Relaxed structures: GaAl2N3

One point defect at a time was put into GaAl2N3: N vacancy (site 1 of 4); Al vacancy (site 1 of 2). The perfect cell has 48 atoms. Its lattice was held, and the atoms relaxed.

GaAl2N3 (R3), relaxed in PBE (VASP):
{"group": "R3", "cell": {"a": 5.467, "c": 15.308}, "sites": [["Al", "3a", 0, 0, 0.833], ["Al", "9b", 0.0004, 0.6653, 0.3334], ["Ga", "3a", 0, 0, 0.1669], ["Ga", "3a", 0, 0, 0.499], ["N", "3a", 0, 0, 0.0379], ["N", "3a", 0, 0, 0.3696], ["N", "3a", 0, 0, 0.7073], ["N", "9b", 0.0091, 0.6679, 0.542]]}

A neutral N vacancy (site 1 of 4) in GaAl2N3 (R3), 48-atom cell, spin-polarized, relaxed in PBE (VASP):
{"group": "R3", "cell": {"a": 10.934, "c": 15.308}, "sites": [["Al", "3a", 0, 0, 0.1665], ["Al", "9b", 0.0002, 0.666, 0.0002], ["Al", "9b", 0.0007, 0.1662, 0.3335], ["Al", "9b", 0.001, 0.1678, 0.6666], ["Al", "9b", 0.1666, 0.833, 0.5004], ["Al", "9b", 0.1671, 0.0018, 0.9996], ["Ga", "3a", 0, 0, 0.5006], ["Ga", "3a", 0, 0, 0.8328], ["Ga", "9b", 0.0003, 0.5006, 0.8332], ["Ga", "9b", 0.1667, 0.8331, 0.8344], ["N", "3a", 0, 0, 0.6302], ["N", "3a", 0, 0, 0.9618], ["N", "9b", 0.0004, 0.4998, 0.6303], ["N", "9b", 0.0045, 0.1707, 0.4583], ["N", "9b", 0.0046, 0.6706, 0.4581], ["N", "9b", 0.1628, 0.0005, 0.1245], ["N", "9b", 0.1659, 0.4954, 0.4579], ["N", "9b", 0.1659, 0.8325, 0.6261], ["N", "9b", 0.1666, 0.3336, 0.2953]]}

A neutral Al vacancy (site 1 of 2) in GaAl2N3 (R3), 48-atom cell, spin-polarized, relaxed in PBE (VASP):
{"group": "R3", "cell": {"a": 10.934, "c": 15.308}, "sites": [["Al", "9b", 0.0001, 0.6674, 0.6668], ["Al", "9b", 0.0011, 0.1679, 0.6663], ["Al", "9b", 0.165, 0.4982, 0.0002], ["Al", "9b", 0.1659, 0.001, 0.998], ["Al", "9b", 0.1661, 0.3337, 0.5001], ["Ga", "3a", 0, 0, 0.5003], ["Ga", "3a", 0, 0, 0.8323], ["Ga", "9b", 0.0011, 0.5026, 0.8346], ["Ga", "9b", 0.1649, 0.831, 0.8349], ["N", "3a", 0, 0, 0.3088], ["N", "3a", 0, 0, 0.6301], ["N", "3a", 0, 0, 0.9612], ["N", "9b", 0.0006, 0.501, 0.6297], ["N", "9b", 0.0036, 0.171, 0.4589], ["N", "9b", 0.0053, 0.6716, 0.4579], ["N", "9b", 0.1553, 0.4881, 0.787], ["N", "9b", 0.166, 0.8327, 0.6253], ["N", "9b", 0.1661, 0.4962, 0.4577], ["N", "9b", 0.1667, 0.3338, 0.2961]]}
